Relaxed structures: ZrC

Films of ZrC with (110) faces were cut to different thicknesses. Each has the bulk's composition, and bare surfaces. The in-plane lattice was held at the bulk's, and all atoms relaxed.

The (110) surface of ZrC (Fm-3m), 5.0 Å film, relaxed in PBE (Quantum ESPRESSO):
6
Lattice="3.3301 0 0 0 4.7095 0 0 0 16.3323" pbc="T T F"
C 1.665 0 6.57
Zr 1.665 2.355 6.619
Zr 0 0 8.166
C 0 2.355 8.166
Zr 1.665 2.355 9.714
C 1.665 0 9.762

The (110) surface of ZrC (Fm-3m), 6.7 Å film, relaxed in PBE (Quantum ESPRESSO):
8
Lattice="3.3301 0 0 0 4.7095 0 0 0 17.9985" pbc="T T F"
C 1.665 0 6.642
Zr 1.665 2.355 6.635
C 0 2.355 8.038
Zr 0 0 8.073
Zr 1.665 2.355 9.925
C 1.665 0 9.961
Zr 0 0 11.363
C 0 2.355 11.357

The (110) surface of ZrC (Fm-3m), 8.3 Å film, relaxed in PBE (Quantum ESPRESSO):
10
Lattice="3.3301 0 0 0 4.7095 0 0 0 19.6647" pbc="T T F"
C 1.665 0 6.578
Zr 1.665 2.355 6.638
Zr 0 0 8.143
C 0 2.355 8.096
C 1.665 0 9.832
Zr 1.665 2.355 9.832
Zr 0 0 11.522
C 0 2.355 11.569
Zr 1.665 2.355 13.027
C 1.665 0 13.087

The (110) surface of ZrC (Fm-3m), 10.0 Å film, relaxed in PBE (Quantum ESPRESSO):
12
Lattice="3.3301 0 0 0 4.7095 0 0 0 21.3308" pbc="T T F"
C 1.665 0 6.62
Zr 1.665 2.355 6.646
Zr 0 0 8.121
C 0 2.355 8.071
C 1.665 0 9.88
Zr 1.665 2.355 9.887
Zr 0 0 11.444
C 0 2.355 11.451
Zr 1.665 2.355 13.21
C 1.665 0 13.26
Zr 0 0 14.685
C 0 2.355 14.711
